Relaxed structures: CdP4

A uniaxial stress strained CdP4 along [001]. Positive strain is tensile. The atoms and the rest of the lattice relaxed, so that the only stress is the imposed one.

CdP4 (P21/c), +0.75% uniaxial strain along [001], relaxed in PBEsol (GPAW):
{"group": "P2_1/c", "cell": {"a": 5.211, "b": 5.111, "c": 7.658, "beta": 99.25}, "sites": [["Cd", "2a", 0, 0, 0], ["P", "4e", 0.2568, 0.2112, 0.7525], ["P", "4e", 0.396, 0.6057, 0.099]]}

CdP4 (P21/c), +1.5% uniaxial strain along [001], relaxed in PBEsol (GPAW):
{"group": "P2_1/c", "cell": {"a": 5.2, "b": 5.101, "c": 7.715, "beta": 99.38}, "sites": [["Cd", "2a", 0, 0, 0], ["P", "4e", 0.256, 0.2114, 0.7519], ["P", "4e", 0.3965, 0.6052, 0.0992]]}

CdP4 (P21/c), +2.25% uniaxial strain along [001], relaxed in PBEsol (GPAW):
{"group": "P2_1/c", "cell": {"a": 5.189, "b": 5.092, "c": 7.772, "beta": 99.5}, "sites": [["Cd", "2a", 0, 0, 0], ["P", "4e", 0.2552, 0.2116, 0.7514], ["P", "4e", 0.3969, 0.6046, 0.0995]]}

CdP4 (P21/c), +2.25% uniaxial strain along [001], other dimensions held, relaxed in PBEsol (GPAW):
{"group": "P2_1/c", "cell": {"a": 5.226, "b": 5.12, "c": 7.772, "beta": 99.38}, "sites": [["Cd", "2a", 0, 0, 0], ["P", "4e", 0.2566, 0.2125, 0.7513], ["P", "4e", 0.3976, 0.6038, 0.0999]]}
